Relaxed structures: RbLaTl2I6

One point defect at a time was put into RbLaTl2I6: La-on-Tl antisite (site 1 of 2); Tl vacancy (site 2 of 2). The perfect cell has 30 atoms. Its lattice was held, and the atoms relaxed.

A neutral La-on-Tl antisite (site 1 of 2) in RbLaTl2I6 (R3), 30-atom cell, spin-polarized, relaxed in r2SCAN:
30
Lattice="-8.7846 0 0 4.3923 -7.6077 0 0 0 22.857" pbc="T T T"
Rb 0 0 0.117
I -2.983 -4.557 1.439
I -6.847 -2.745 1.439
I -3.346 -0.305 1.439
Tl 0 -5.072 3.148
La -4.392 -2.536 3.51
I -5.946 -4.716 5.218
I -1.728 -2.791 5.218
I -5.503 -0.1 5.218
Tl 0 0 6.671
Rb 0 -5.072 7.717
I -3.334 -5.365 9.129
I -7.371 -2.038 9.129
I -2.472 -0.205 9.129
Tl -4.392 -2.536 10.811
La 0 0 11.193
I -5.634 -5.217 12.864
I -1.45 -2.271 12.864
I -6.093 -0.12 12.864
Tl 0 -5.072 14.734
Rb -4.392 -2.536 15.03
I 1.617 -7.49 16.934
I -2.902 -5.263 16.934
I 1.286 -2.463 16.934
La 0 -5.072 18.467
La 0 0 18.666
I -1.612 -7.228 20.407
I 2.673 -5.39 20.407
I -1.061 -2.597 20.407
Tl -4.392 -2.536 21.818

A neutral La-on-Tl antisite (site 1 of 2) in RbLaTl2I6 (R3), 30-atom cell, spin-polarized, relaxed in PBEsol:
30
Lattice="-8.6269 0 0 4.3134 -7.4711 0 0 0 22.315" pbc="T T T"
Rb 0 0 0.259
I -2.846 -4.413 1.365
I -6.712 -2.8 1.365
I -3.382 -0.258 1.365
Tl 0 -4.981 3.127
La -4.313 -2.49 3.43
I -5.846 -4.649 5.119
I -1.678 -2.739 5.119
I -5.416 -0.083 5.119
Tl 0 0 6.494
Rb 0 -4.981 7.621
I -3.353 -5.233 8.883
I -7.169 -1.95 8.883
I -2.418 -0.287 8.883
Tl -4.313 -2.49 10.594
La 0 0 10.926
I -5.575 -5.108 12.559
I -1.415 -2.274 12.559
I -5.95 -0.089 12.559
Tl 0 -4.981 14.298
Rb -4.313 -2.49 14.731
I 1.645 -7.261 16.436
I -2.798 -5.265 16.436
I 1.153 -2.416 16.436
La 0 -4.981 18.069
La 0 0 18.204
I -1.621 -7.104 19.965
I 2.649 -5.322 19.965
I -1.029 -2.515 19.965
Tl -4.313 -2.49 21.3

A neutral Tl vacancy (site 2 of 2) in RbLaTl2I6 (R3), 30-atom cell, spin-polarized, relaxed in r2SCAN:
29
Lattice="-8.7846 0 0 4.3923 -7.6077 0 0 0 22.857" pbc="T T T"
Rb 0 0 0.239
I -2.871 -4.504 1.448
I -6.857 -2.87 1.448
I -3.449 -0.234 1.448
Tl 0 -5.072 3.277
La -4.392 -2.536 3.533
I -6.011 -4.715 5.167
I -1.696 -2.849 5.167
I -5.47 -0.044 5.167
Rb 0 -5.072 7.723
I -3.414 -5.256 9.156
I -7.237 -2.023 9.156
I -2.526 -0.328 9.156
Tl -4.392 -2.536 10.787
La 0 0 11.073
I -5.526 -5.19 12.862
I -1.527 -2.191 12.862
I -6.124 -0.227 12.862
Tl 0 -5.072 14.315
Rb -4.392 -2.536 15.216
I 1.311 -7.181 16.823
I -2.482 -5.153 16.823
I 1.171 -2.882 16.823
Tl 0 0 18.401
La 0 -5.072 18.849
I -1.607 -7.232 20.548
I 2.674 -5.383 20.548
I -1.068 -2.6 20.548
Tl -4.392 -2.536 21.8

A neutral Tl vacancy (site 2 of 2) in RbLaTl2I6 (R3), 30-atom cell, spin-polarized, relaxed in PBEsol (doubtful):
29
Lattice="-8.6269 0 0 4.3134 -7.4711 0 0 0 22.315" pbc="T T T"
Rb 0 0 0.293
I -2.78 -4.383 1.373
I -6.719 -2.872 1.373
I -3.441 -0.216 1.373
Tl 0 -4.981 3.204
La -4.313 -2.49 3.463
I -5.936 -4.603 5.079
I -1.673 -2.839 5.079
I -5.332 -0.029 5.079
Rb 0 -4.981 7.636
I -3.455 -5.143 8.893
I -7.04 -1.908 8.893
I -2.445 -0.421 8.893
Tl -4.313 -2.49 10.569
La 0 0 10.814
I -5.403 -5.072 12.59
I -1.533 -2.143 12.59
I -6.004 -0.256 12.59
Tl 0 -4.981 13.92
Rb -4.313 -2.49 14.979
I 1.411 -6.962 16.34
I -2.421 -5.212 16.34
I 1.01 -2.768 16.34
Tl 0 0 18.023
La 0 -4.981 18.364
I -1.557 -7.132 20.049
I 2.641 -5.254 20.049
I -1.084 -2.557 20.049
Tl -4.313 -2.49 21.327
